Relaxed structures: BP

Biaxial strain was applied to BP in the (110) plane. Positive strain is tensile. The atoms and the rest of the lattice relaxed, so that the only stress is the imposed one.

BP (F-43m), -2.4% biaxial strain in the (110) plane, relaxed in PBEsol (VASP):
{"group": "Imm2", "cell": {"a": 3.12, "b": 3.22, "c": 4.413}, "sites": [["B", "2a", 0, 0, 0.9983], ["P", "2b", 0, 0.5, 0.7517]]}

BP (F-43m), -2.4% biaxial strain in the (110) plane, relaxed in LDA (GPAW):
{"group": "Imm2", "cell": {"a": 3.099, "b": 3.2, "c": 4.383}, "sites": [["B", "2a", 0, 0, 0.9983], ["P", "2b", 0, 0.5, 0.7517]]}

BP (F-43m), -1.2% biaxial strain in the (110) plane, relaxed in PBEsol (VASP):
{"group": "Imm2", "cell": {"a": 3.159, "b": 3.208, "c": 4.467}, "sites": [["B", "2a", 0, 0, 0.9992], ["P", "2b", 0, 0.5, 0.7508]]}

BP (F-43m), -1.2% biaxial strain in the (110) plane, relaxed in LDA (GPAW):
{"group": "Imm2", "cell": {"a": 3.138, "b": 3.187, "c": 4.437}, "sites": [["B", "2a", 0, 0, 0.9992], ["P", "2b", 0, 0.5, 0.7508]]}

BP (F-43m), +1.2% biaxial strain in the (110) plane, relaxed in PBEsol (VASP):
{"group": "Imm2", "cell": {"a": 3.188, "b": 3.235, "c": 4.575}, "sites": [["B", "2a", 0, 0, 0.0006], ["P", "2b", 0, 0.5, 0.2494]]}

BP (F-43m), +1.2% biaxial strain in the (110) plane, relaxed in LDA (GPAW):
{"group": "Imm2", "cell": {"a": 3.166, "b": 3.214, "c": 4.545}, "sites": [["B", "2a", 0, 0, 0.0006], ["P", "2b", 0, 0.5, 0.2494]]}

BP (F-43m), +2.4% biaxial strain in the (110) plane, relaxed in PBEsol (VASP):
{"group": "Imm2", "cell": {"a": 3.179, "b": 3.274, "c": 4.63}, "sites": [["B", "2a", 0, 0, 0.0011], ["P", "2b", 0, 0.5, 0.2489]]}

BP (F-43m), +2.4% biaxial strain in the (110) plane, relaxed in LDA (GPAW):
{"group": "Imm2", "cell": {"a": 3.158, "b": 3.252, "c": 4.599}, "sites": [["B", "2a", 0, 0, 0.0011], ["P", "2b", 0, 0.5, 0.2489]]}

BP (F-43m), +2.4% biaxial strain in the (110) plane, other dimensions held, relaxed in PBEsol (VASP):
{"group": "Imm2", "cell": {"a": 3.197, "b": 3.274, "c": 4.63}, "sites": [["B", "2a", 0, 0, 0.0009], ["P", "2b", 0, 0.5, 0.2491]]}

BP (F-43m), +2.4% biaxial strain in the (110) plane, other dimensions held, relaxed in LDA (GPAW):
{"group": "Imm2", "cell": {"a": 3.176, "b": 3.252, "c": 4.599}, "sites": [["B", "2a", 0, 0, 0.0009], ["P", "2b", 0, 0.5, 0.2491]]}
